Relaxed structures: HfZr2Ta3N6

In HfZr2Ta3N6, one Ta atom in 12 (site 1 of 3) was replaced by Na or Ru. All runs used one cell of 48 atoms, in which the atoms and the lattice relaxed.

HfZr2Ta3N6 (P3m1), relaxed in r2SCAN:
{"group": "P3m1", "cell": {"a": 3.048, "c": 16.672}, "sites": [["Hf", "1a", 0, 0, 0.4178], ["N", "1b", "1/3", "2/3", 0.0054], ["N", "1b", "1/3", "2/3", 0.1673], ["N", "1b", "1/3", "2/3", 0.3299], ["N", "1b", "1/3", "2/3", 0.4973], ["N", "1b", "1/3", "2/3", 0.6705], ["N", "1b", "1/3", "2/3", 0.8295], ["Ta", "1a", 0, 0, 0.0836], ["Ta", "1a", 0, 0, 0.7502], ["Ta", "1c", "2/3", "1/3", 0.2506], ["Zr", "1c", "2/3", "1/3", 0.5812], ["Zr", "1c", "2/3", "1/3", 0.9168]]}

HfZr2Ta3N6 (P3m1), relaxed in PBEsol:
{"group": "P3m1", "cell": {"a": 3.036, "c": 16.512}, "sites": [["Hf", "1a", 0, 0, 0.5825], ["N", "1b", "1/3", "2/3", 0.1702], ["N", "1b", "1/3", "2/3", 0.3292], ["N", "1b", "1/3", "2/3", 0.5023], ["N", "1b", "1/3", "2/3", 0.6706], ["N", "1b", "1/3", "2/3", 0.8329], ["N", "1b", "1/3", "2/3", 0.995], ["Ta", "1a", 0, 0, 0.2495], ["Ta", "1a", 0, 0, 0.9166], ["Ta", "1c", "2/3", "1/3", 0.7498], ["Zr", "1c", "2/3", "1/3", 0.083], ["Zr", "1c", "2/3", "1/3", 0.4185]]}

Na substituting for Ta (site 1 of 3) in HfZr2Ta3N6 (P3m1), 1 in 12, relaxed in r2SCAN:
{"group": "P3m1", "cell": {"a": 6.137, "c": 16.502}, "sites": [["Hf", "1b", "1/3", "2/3", 0.4188], ["Hf", "3d", 0.333, 0.1665, 0.4193], ["N", "1a", 0, 0, 0.003], ["N", "1a", 0, 0, 0.1673], ["N", "1a", 0, 0, 0.331], ["N", "1a", 0, 0, 0.4992], ["N", "1a", 0, 0, 0.6725], ["N", "1a", 0, 0, 0.8276], ["N", "3d", 0.0035, 0.5018, 0.0042], ["N", "3d", 0.0037, 0.5019, 0.4983], ["N", "3d", 0.5002, 0.0003, 0.1672], ["N", "3d", 0.5003, 0.0007, 0.3307], ["N", "3d", 0.5074, 0.0148, 0.8306], ["N", "3d", 0.5087, 0.0174, 0.6681], ["Na", "1b", "1/3", "2/3", 0.7489], ["Ta", "1b", "1/3", "2/3", 0.0826], ["Ta", "1c", "2/3", "1/3", 0.2506], ["Ta", "3d", 0.1664, 0.3329, 0.251], ["Ta", "3d", 0.3315, 0.1658, 0.0826], ["Ta", "3d", 0.3471, 0.1736, 0.7514], ["Zr", "1c", "2/3", "1/3", 0.5799], ["Zr", "1c", "2/3", "1/3", 0.9178], ["Zr", "3d", 0.1673, 0.3346, 0.9122], ["Zr", "3d", 0.1677, 0.3354, 0.5847]]}

Na substituting for Ta (site 1 of 3) in HfZr2Ta3N6 (P3m1), 1 in 12, relaxed in PBEsol:
{"group": "P3m1", "cell": {"a": 6.111, "c": 16.353}, "sites": [["Hf", "1b", "1/3", "2/3", 0.4185], ["Hf", "3d", 0.3331, 0.1665, 0.4189], ["N", "1a", 0, 0, 0.0028], ["N", "1a", 0, 0, 0.167], ["N", "1a", 0, 0, 0.3304], ["N", "1a", 0, 0, 0.4997], ["N", "1a", 0, 0, 0.6725], ["N", "1a", 0, 0, 0.828], ["N", "3d", 0.0037, 0.5019, 0.4986], ["N", "3d", 0.0038, 0.5019, 0.0042], ["N", "3d", 0.5002, 0.0005, 0.1668], ["N", "3d", 0.5003, 0.0005, 0.3301], ["N", "3d", 0.5072, 0.0144, 0.8314], ["N", "3d", 0.5084, 0.0167, 0.6683], ["Na", "1b", "1/3", "2/3", 0.7492], ["Ta", "1b", "1/3", "2/3", 0.0826], ["Ta", "1c", "2/3", "1/3", 0.2503], ["Ta", "3d", 0.1665, 0.333, 0.2506], ["Ta", "3d", 0.3318, 0.1659, 0.0825], ["Ta", "3d", 0.3452, 0.1726, 0.7513], ["Zr", "1c", "2/3", "1/3", 0.5801], ["Zr", "1c", "2/3", "1/3", 0.9183], ["Zr", "3d", 0.1672, 0.3344, 0.9125], ["Zr", "3d", 0.1676, 0.3351, 0.5849]]}

Ru substituting for Ta (site 1 of 3) in HfZr2Ta3N6 (P3m1), 1 in 12, relaxed in r2SCAN (doubtful: the result may have an error that comes from the set-up or the analysis):
48
Lattice="3.0545 -5.2906 0 -6.1362 -0.0157 0.0012 0.0034 0.0019 -16.5641" pbc="T T T"
Zr -1.561 -4.424 -15.224
Zr 1.508 -4.393 -15.13
Zr -3.075 -1.77 -15.13
Zr 0 -1.781 -15.13
N -0.117 -3.59 -13.782
N -3.028 -3.591 -13.747
N -1.519 -0.872 -13.714
N -4.629 -0.819 -13.747
Ta -3.02 -5.266 -12.425
Ta -0.021 -5.227 -12.424
Ta -1.487 -2.688 -12.424
Ru -4.129 -2.379 -12.386
N -3.022 -3.597 -11.069
N -0.112 -3.587 -11.053
N -1.507 -0.865 -11.114
N -4.631 -0.811 -11.069
Zr 1.508 -4.401 -9.662
Zr -3.092 -1.78 -9.674
Zr -0.007 -1.777 -9.662
Zr -1.561 -4.423 -9.584
N -1.55 -0.89 -8.255
N -3.107 -3.534 -8.245
N -0.015 -3.531 -8.241
N -4.618 -0.916 -8.245
Hf -1.561 -2.654 -6.933
Hf 1.511 -2.65 -6.925
Hf -3.084 -0.017 -6.933
Hf -0.02 -0.007 -6.932
N -3.095 -3.549 -5.47
N -0.034 -3.542 -5.469
N -4.625 -0.898 -5.47
N -1.557 -0.894 -5.475
Ta 1.5 -4.42 -4.152
Ta -3.094 -1.781 -4.151
Ta -0.028 -1.773 -4.152
Ta -1.567 -4.427 -4.148
N -3.094 -3.548 -2.766
N -0.031 -3.54 -2.768
N -4.624 -0.898 -2.766
N -1.557 -0.894 -2.767
Ta -1.558 -2.653 -1.374
Ta 1.506 -2.653 -1.371
Ta -3.081 -0.016 -1.374
Ta -0.026 -0.01 -1.373
N -3.105 -3.539 -0.074
N -0.018 -3.532 -0.077
N -4.621 -0.912 -0.074
N -1.552 -0.891 -0.064

Ru substituting for Ta (site 1 of 3) in HfZr2Ta3N6 (P3m1), 1 in 12, relaxed in PBEsol (doubtful: the result may have an error that comes from the set-up or the analysis):
48
Lattice="3.041 -5.2672 0 -6.1078 -0.0149 0.0023 0.0062 0.0036 -16.4089" pbc="T T T"
Zr -1.553 -4.403 -15.083
Zr 1.506 -4.373 -14.993
Zr -3.061 -1.762 -14.991
Zr 0.003 -1.769 -14.993
N -0.11 -3.57 -13.662
N -3.012 -3.567 -13.625
N -1.511 -0.867 -13.593
N -4.599 -0.817 -13.625
Ta -3.015 -5.247 -12.309
Ta -0.006 -5.2 -12.309
Ta -1.47 -2.666 -12.309
Ru -4.127 -2.378 -12.288
N -3.012 -3.57 -10.976
N -0.102 -3.566 -10.95
N -1.504 -0.864 -11.011
N -4.602 -0.817 -10.976
Zr 1.503 -4.381 -9.575
Zr -3.074 -1.77 -9.585
Zr -0.006 -1.768 -9.575
Zr -1.554 -4.404 -9.502
N -3.091 -3.517 -8.173
N -0.015 -3.515 -8.171
N -4.596 -0.911 -8.173
N -1.543 -0.886 -8.185
Hf -1.553 -2.643 -6.862
Hf 1.504 -2.638 -6.857
Hf -3.069 -0.016 -6.862
Hf -0.019 -0.006 -6.861
N -3.08 -3.532 -5.409
N -0.032 -3.525 -5.408
N -4.603 -0.894 -5.409
N -1.549 -0.889 -5.414
Ta -1.558 -4.406 -4.102
Ta 1.496 -4.399 -4.105
Ta -3.078 -1.772 -4.104
Ta -0.025 -1.765 -4.105
N -3.078 -3.531 -2.733
N -0.03 -3.524 -2.735
N -4.601 -0.893 -2.733
N -1.548 -0.889 -2.734
Ta -1.55 -2.641 -1.358
Ta 1.5 -2.64 -1.356
Ta -3.067 -0.015 -1.358
Ta -0.023 -0.009 -1.358
N -3.091 -3.521 -0.068
N -0.016 -3.516 -0.071
N -4.599 -0.909 -0.068
N -1.542 -0.886 -0.056
